Computed properties of NbRu5NiAl5 (I-4m2)

The starting structure is that of RuAl (Pm-3m), with 1/6 of the Ru replaced by Ni and 1/6 of the Al replaced by Nb in one ordered arrangement.

How was it computed?
The geometry is from r2SCAN (our DFT code, 500 eV cutoff) under symmetry constraints. Values from the hybrid HSE06 (our DFT code) and PBEsol (our DFT code) follow a separate relaxation.

Computing times, on virtual CPUs of a shared AMD EPYC server
Method | k-points | One run
r2SCAN (our DFT code) | 7×7×7 | 76 s on 1 CPU
PBEsol (our DFT code) | 7×7×7 | 50 s on 1 CPU
MS0 (VASP) | 7×7×7 | not given
r2SCAN+rVV10 (our DFT code) | 7×7×7 | 2.5 min on 2 CPUs
HSEsol+SOC (our DFT code) | 7×7×7 | 11 min on 16 CPUs
HSE06 (our DFT code) | 7×7×7 | 2.2 min on 8 CPUs
PBEsol+DMFT (w2dynamics) | 8×8×8 | not given
One run is the wall time to compute the 12-atom cell from scratch, at fixed geometry with those k-points, plus any analysis of its bands, orbitals and charges, which differs between methods. DMFT's k-points and times are for primitive cells, which can have fewer atoms, and one run covers its bands and all the iterations of its loop.

The properties listed below are for a state with no moment on Ni. HSE06 tends to make a metal's bands too wide and its moments too large, so a GGA is often nearer to measurement. The density of states is a broadened average over interpolated bands, and can be 20% or more from the value at the Fermi level itself.

Where are the atoms?
data_NbRu5NiAl5
_symmetry_space_group_name_H-M 'I-4m2'
_symmetry_Int_Tables_number 119
_cell_length_a 4.244
_cell_length_b 4.244
_cell_length_c 17.971
_cell_angle_alpha 90
_cell_angle_beta 90
_cell_angle_gamma 90
loop_
_atom_site_label
_atom_site_fract_x
_atom_site_fract_y
_atom_site_fract_z
Al1 0 0 0
Al2 0 0 0.3311
Al3 0 0 0.1673
Ni1 0 0.5 0.25
Nb1 0 0 0.5
Ru1 0.5 0 0.0864
Ru2 0 0.5 0.0882
Ru3 0.5 0 0.25

What is known of its stability?
At 0 K, PBEsol finds no imaginary vibration at the zone centre.

What does the calculation predict?
Property | r2SCAN | HSE06 | PBEsol
Formation energy (eV/atom) | −0.744 | −0.881 | −0.660
Volume per atom (Å³) | 13.49 | 13.35 | 13.37
Bulk modulus (GPa) | 219 | 224 | 218
Density of states within 0.4 eV of E_F (states/eV per atom) | 0.42 | 0.28 | 0.47
Shear modulus (GPa) | 119 | 126 | 113

It has no band gap in r2SCAN, and the states at the Fermi level are mainly Ru d. It has none in HSEsol+SOC or HSE06 either. The machine-learned potential SevenNet-l3i5 disagrees on the shear modulus, giving 66 GPa. Dynamical mean-field theory (PBEsol+DMFT in w2dynamics; U = 3 eV and J = 0.48 eV on Nb d; U = 8.5 eV and J = 0.93 eV on Ni d; U = 4.7 eV and J = 0.62 eV on Ru d) describes the paramagnet at 600 K. Such results depend on U and J. The paramagnet is a Fermi liquid. It has a mass enhancement of 1.1 and no large unscreened d moment.